Relaxed structures: Ti2GeSi3

In Ti2GeSi3, one Ti atom in 12 (next to 3 Ge and 7 Si) was replaced by Zr or Hf. All runs used one cell of 36 atoms, in which the atoms and the lattice relaxed.

Zr substituting for Ti (next to 3 Ge and 7 Si) in Ti2GeSi3 (C2), 1 in 12, relaxed in PBE:
36
Lattice="0 -8.4094 0 -7.3477 4.2047 0.0067 -2.4412 4.2047 -8.6649" pbc="T T T"
Ti -2.44 0.009 -8.66
Si -4.885 1.37 -8.66
Ti -4.89 4.217 -8.654
Si -2.469 -2.868 -8.615
Si -7.301 2.833 -8.603
Ti -3.668 -2.096 -6.497
Ge -6.115 -0.712 -6.507
Si -8.563 0.733 -6.489
Si -3.668 0.729 -6.497
Ti -6.108 2.097 -6.478
Ge -8.568 3.493 -6.48
Ge -3.668 3.487 -6.497
Si -6.12 4.938 -6.498
Ti -8.575 6.302 -6.51
Si -4.866 -2.868 -4.379
Si -7.382 -1.372 -4.384
Ti -2.446 -4.192 -4.34
Si -2.44 -1.406 -4.329
Ti -4.895 0.009 -4.334
Si -7.35 1.373 -4.323
Si -2.45 1.37 -4.334
Si -4.887 2.802 -4.324
Ti -7.343 4.223 -4.327
Ge -1.251 -4.902 -2.164
Si -3.64 -3.487 -2.16
Zr -6.121 -2.098 -2.161
Ti -1.219 -2.102 -2.166
Ge -3.643 -0.697 -2.165
Si -1.254 0.718 -2.169
Si -6.121 0.775 -2.161
Ti -3.675 2.102 -2.163
Ge -6.121 3.452 -2.161
Si -2.455 -5.61 0
Ti -4.899 -4.186 0.004
Si -0.007 -1.403 -0.005
Si -4.892 1.373 0

Hf substituting for Ti (next to 3 Ge and 7 Si) in Ti2GeSi3 (C2), 1 in 12, relaxed in PBE:
36
Lattice="0 -8.4023 0 -7.3408 4.2012 0.0068 -2.4388 4.2012 -8.6575" pbc="T T T"
Si -4.881 1.368 -8.653
Si -2.465 -2.863 -8.614
Si -7.297 2.829 -8.603
Ti -9.778 4.208 -8.648
Ti -4.885 4.214 -8.648
Ti -3.664 -2.095 -6.491
Ge -6.111 -0.711 -6.5
Si -8.556 0.734 -6.485
Si -3.664 0.728 -6.491
Ti -6.103 2.096 -6.475
Ge -8.559 3.49 -6.476
Ge -3.664 3.483 -6.491
Si -6.114 4.935 -6.491
Ti -8.566 6.297 -6.501
Si -4.863 -2.863 -4.369
Si -7.373 -1.372 -4.373
Ti -2.443 -4.188 -4.335
Si -2.437 -1.403 -4.326
Ti -4.891 0.007 -4.328
Si -7.341 1.372 -4.32
Si -2.448 1.368 -4.33
Si -4.884 2.799 -4.322
Ti -7.335 4.222 -4.321
Ge -1.249 -4.899 -2.163
Si -3.642 -3.481 -2.159
Hf -6.115 -2.097 -2.159
Ti -1.219 -2.101 -2.164
Ge -3.641 -0.698 -2.163
Si -1.248 0.72 -2.166
Si -6.115 0.766 -2.159
Ti -3.671 2.1 -2.161
Ge -6.115 3.451 -2.159
Si -2.452 -5.604 0.001
Ti -4.895 -4.181 0.002
Si -0.006 -1.402 -0.004
Si -4.889 1.372 0.001
